Relaxed structures: Al3S4

The crystal structure of Al3S4 was changed from C2/m to Fd-3m or P-43m. The composition was held, and the atoms and the lattice relaxed within each structure's symmetry.

Al3S4 (C2/m), relaxed in LDA (our DFT code):
{"group": "C2/m", "cell": {"a": 12.702, "b": 3.45, "c": 5.944, "beta": 114.6}, "sites": [["Al", "2a", 0, 0, 0], ["Al", "4i", 0.2304, 0.5, 0.7122], ["S", "4i", 0.1256, 0, 0.456], ["S", "4i", 0.1356, 0.5, 0.9889]]}

Al3S4 (C2/m), relaxed in OFR2 (VASP):
{"group": "C2/m", "cell": {"a": 12.838, "b": 3.482, "c": 5.986, "beta": 114.41}, "sites": [["Al", "2a", 0, 0, 0], ["Al", "4i", 0.2305, 0.5, 0.7123], ["S", "4i", 0.1272, 0, 0.4579], ["S", "4i", 0.1358, 0.5, 0.9886]]}

Al3S4 (Fd-3m), relaxed in r2SCAN (our DFT code):
{"group": "Fd-3m", "origin": 2, "cell": {"a": 10.026}, "sites": [["Al", "8a", 0.125, 0.125, 0.125], ["Al", "16d", 0, 0, 0.5], ["S", "32e", 0.007, 0.007, 0.743]]}

Al3S4 (Fd-3m), relaxed in LDA (our DFT code):
{"group": "Fd-3m", "origin": 2, "cell": {"a": 9.924}, "sites": [["Al", "8a", 0.125, 0.125, 0.125], ["Al", "16d", 0, 0, 0.5], ["S", "32e", 0.0073, 0.0073, 0.7427]]}

Al3S4 (Fd-3m), relaxed in OFR2 (VASP):
{"group": "Fd-3m", "origin": 2, "cell": {"a": 10.003}, "sites": [["Al", "8a", 0.125, 0.125, 0.125], ["Al", "16d", 0, 0, 0.5], ["S", "32e", 0.0072, 0.0072, 0.7428]]}

Al3S4 (Fd-3m), relaxed in r2SCAN+D4 (VASP):
{"group": "Fd-3m", "origin": 2, "cell": {"a": 9.979}, "sites": [["Al", "8a", 0.125, 0.125, 0.125], ["Al", "16d", 0, 0, 0.5], ["S", "32e", 0.007, 0.007, 0.743]]}

Al3S4 (P-43m), unstable to distortion according to a learned potential, relaxed in PBEsol (VASP):
{"group": "P-43m", "cell": {"a": 5.166}, "sites": [["Al", "3c", 0, 0.5, 0.5], ["S", "4e", 0.2357, 0.2357, 0.2357]]}

Al3S4 (P-43m), unstable to distortion according to a learned potential, relaxed in LDA (our DFT code):
{"group": "P-43m", "cell": {"a": 5.114}, "sites": [["Al", "3c", 0, 0.5, 0.5], ["S", "4e", 0.2343, 0.2343, 0.2343]]}

Al3S4 (P-43m), unstable to distortion according to a learned potential, relaxed in OFR2 (VASP):
{"group": "P-43m", "cell": {"a": 5.173}, "sites": [["Al", "3c", 0, 0.5, 0.5], ["S", "4e", 0.2376, 0.2376, 0.2376]]}

Al3S4 (P-43m), unstable to distortion according to a learned potential, relaxed in r2SCAN+D4 (VASP):
{"group": "P-43m", "cell": {"a": 5.167}, "sites": [["Al", "3c", 0, 0.5, 0.5], ["S", "4e", 0.2396, 0.2396, 0.2396]]}
